Relaxed structures: SnSiO4

In SnSiO4, every Sn atom was replaced by Ge or Pb. Each began in the structure of SnSiO4, and the atoms and the lattice relaxed within its symmetry.

SnSiO4 (I-4), relaxed in LDA (GPAW):
{"group": "I-4", "cell": {"a": 5.193, "c": 7.648}, "sites": [["O", "8g", 0.1417, 0.2219, 0.1162], ["Si", "2a", 0, 0, 0], ["Sn", "2c", 0, 0.5, 0.25]]}

GeSiO4 (I-4), relaxed in LDA (GPAW):
{"group": "I-4", "cell": {"a": 4.91, "c": 7.399}, "sites": [["Ge", "2c", 0, 0.5, 0.25], ["O", "8g", 0.142, 0.2389, 0.1204], ["Si", "2a", 0, 0, 0]]}

PbSiO4 (I-4), relaxed in HSE06 (our DFT code):
{"group": "I-4", "cell": {"a": 5.355, "c": 7.764}, "sites": [["O", "8g", 0.1446, 0.2111, 0.1132], ["Pb", "2c", 0, 0.5, 0.25], ["Si", "2a", 0, 0, 0]]}

PbSiO4 (I-4), relaxed in PBEsol (VASP):
{"group": "I-4", "cell": {"a": 5.367, "c": 7.547}, "sites": [["O", "8g", 0.1585, 0.2069, 0.1141], ["Pb", "2c", 0, 0.5, 0.25], ["Si", "2a", 0, 0, 0]]}

PbSiO4 (I-4), relaxed in r2SCAN (our DFT code):
{"group": "I-4", "cell": {"a": 5.349, "c": 7.505}, "sites": [["O", "8g", 0.1573, 0.2055, 0.1149], ["Pb", "2c", 0, 0.5, 0.25], ["Si", "2a", 0, 0, 0]]}

PbSiO4 (I-4), relaxed in LDA (GPAW) (doubtful: it relaxed to a cell whose proportions differ from the given one's by over 8%):
{"group": "I-4", "cell": {"a": 5.351, "c": 7.162}, "sites": [["O", "8g", 0.1631, 0.2053, 0.1181], ["Pb", "2c", 0, 0.5, 0.25], ["Si", "2a", 0, 0, 0]]}

GeSiO4 (I-4), held on the lattice of SnSiO4, relaxed in HSE06 (our DFT code):
{"group": "I-4", "cell": {"a": 5.313, "c": 7.821}, "sites": [["Ge", "2c", 0, 0.5, 0.25], ["O", "8g", 0.0592, 0.2418, 0.1202], ["Si", "2a", 0, 0, 0]]}

GeSiO4 (I-4), held on the lattice of SnSiO4, relaxed in r2SCAN (our DFT code):
{"group": "I-4", "cell": {"a": 5.247, "c": 7.758}, "sites": [["Ge", "2c", 0, 0.5, 0.25], ["O", "8g", 0.0777, 0.2414, 0.1202], ["Si", "2a", 0, 0, 0]]}

GeSiO4 (I-4), held on the lattice of SnSiO4, relaxed in LDA (GPAW):
{"group": "I-4", "cell": {"a": 5.193, "c": 7.649}, "sites": [["Ge", "2c", 0, 0.5, 0.25], ["O", "8g", 0.0974, 0.2407, 0.1201], ["Si", "2a", 0, 0, 0]]}
